Crystal record: W2Pt6CuAg3 (I4mm)

W2Pt6CuAg3 was modelled from WPt3Cu2 (P4/mmm) by replacing 75% of the Cu by Ag in an ordered pattern.

r2SCAN: meta-GGA DFT (VASP), gave the structure
PBEsol: plane-wave DFT (VASP), relaxed for itself
OFR2: meta-GGA DFT (VASP), at the r2SCAN geometry
LDA: plane-wave DFT (Quantum ESPRESSO), at the r2SCAN geometry

Computing times, on virtual CPUs of a shared AMD EPYC server
Method | k-points | One run
r2SCAN (VASP) | 8×8×8 | not given
PBEsol (VASP) | 8×8×8 | not given
LDA (Quantum ESPRESSO) | 8×8×8 | 8.1 min on 16 CPUs
OFR2 (VASP) | 8×8×8 | not given
One run is the wall time to compute the 12-atom cell from scratch, at fixed geometry with those k-points, plus any analysis of its bands, orbitals and charges, which differs between methods.

Optical values are for the mean permittivity over polarisations, from direct transitions, broadened by 0.1 eV or more, and lack excitons, local fields and phonons. They have a k-mesh of their own (12×12×12), which can leave them a few per cent off. Free electrons have Gaussian fillings of 0.2 eV here, and an assumed damping of 0.1 eV. In tests on known metals, the reflectance of orange or red light was typically 5 points off, but up to 30 in coloured ones such as copper and gold. In tests on known crystals, the index and extinction at 193 nm were typically 0.1 off, and at times 0.6. OFR2 is an orbital-free form of r2SCAN, made for metals, which takes the density's Laplacian in place of the kinetic energy density. The density of states is a broadened average over interpolated bands, and can be 20% or more from the value at the Fermi level itself.

Property | r2SCAN | PBEsol | OFR2 | LDA
Formation energy (eV/atom) | −0.134 | −0.135 | n/a | n/a
Volume per atom (Å³) | 15.53 | 15.15 | n/a | n/a
Reflectance at 589 nm (%) | 58.1 | 59.3 | n/a | n/a
Refractive index at 589 nm | 2.91 | 3.18 | n/a | n/a
Extinction coefficient at 193 nm | 1.85 | 1.85 | n/a | n/a
Density of states within 0.4 eV of E_F (states/eV per atom) | 0.58 | 0.62 | 0.63 | 0.64

It has no band gap in r2SCAN, and the states at the Fermi level are mainly Pt d and W d.

Its r2SCAN energy of mixing from WPt3Cu2 and WPt3Ag2 in the P4/mmm structure is +18 meV/atom.

The crystal is tetragonal (I4mm). Its primitive cell in extended XYZ format, in Å:
12
Lattice="-2.802 2.802 0 -2.802 -2.802 0 2.802 0 11.8656" pbc="T T T"
Ag 0 0 3.98
Ag -2.802 0 3.984
Ag 0 0 7.953
Cu -2.802 0 7.882
W -2.802 0 11.819
W 0 0 11.829
Pt -1.401 -1.401 6.037
Pt -1.401 1.401 6.037
Pt -1.401 -1.401 1.816
Pt -1.401 1.401 1.816
Pt -1.401 -1.401 9.952
Pt -1.401 1.401 9.952